Tetragonal Hf2MoTiO8 from first principles

This crystal was built from Hf2ZrTiO8 (P-4m2; itself made from HfO2 by substitution) by replacing Zr by Mo.

The geometry is from PBEsol (VASP, 520 eV cutoff) under symmetry constraints. Single-point runs followed with r2SCAN (VASP). Values from the machine-learned potential PET-OMat-S follow a separate relaxation.

Computing times, on virtual CPUs of a shared server
Method | k-points | One run
PBEsol (VASP) | 9×9×3 | 3.3 min on 6 CPUs
r2SCAN (VASP) | 9×9×3 | 8.2 min on 6 CPUs
PET-OMat-S | n/a | under 1 s on 1 CPU
One run is the wall time to compute the 12-atom cell from scratch, at fixed geometry with those k-points, plus any analysis of its bands, orbitals and charges, which differs between methods.

A machine-learned potential finds that this structure, once disturbed, distorts and gains at least 70 meV per atom. PBEsol often misses the gap of magnetic compounds like this one. The density of states is a broadened average over interpolated bands, and can be 20% or more from the value at the Fermi level itself. The spins were started parallel, and another order may lie lower.

The crystal is tetragonal (P-4m2). Its primitive cell in POSCAR format:
Hf2MoTiO8
1.0
3.4909 0 0
0 3.4909 0
0 0 10.057
O Ti Mo Hf
8 1 1 2
Direct
0 0.5 0.3576
0.5 0 0.3961
0.5 0 0.1453
0 0.5 0.0959
0 0.5 0.8547
0.5 0 0.9041
0.5 0 0.6424
0 0.5 0.6039
0 0 0
0 0 0.5
0.5 0.5 0.2477
0.5 0.5 0.7523

Formation energy (eV/atom): PBEsol gives −2.969
Spin moment per atom (μB): PBEsol gives 0.16, r2SCAN gives 0.16
Volume per atom (Å³): PBEsol gives 10.21, PET-OMat-S gives 10.72
Density of states within 0.4 eV of E_F (states/eV per atom): PBEsol gives 0.21, r2SCAN gives 0.14

It has no band gap in PBEsol, and the states at the Fermi level are mainly Ti d and Mo d.

At 0 K, PET-OMat-S finds it unstable, with imaginary vibration at the zone centre (down to 174i cm⁻¹).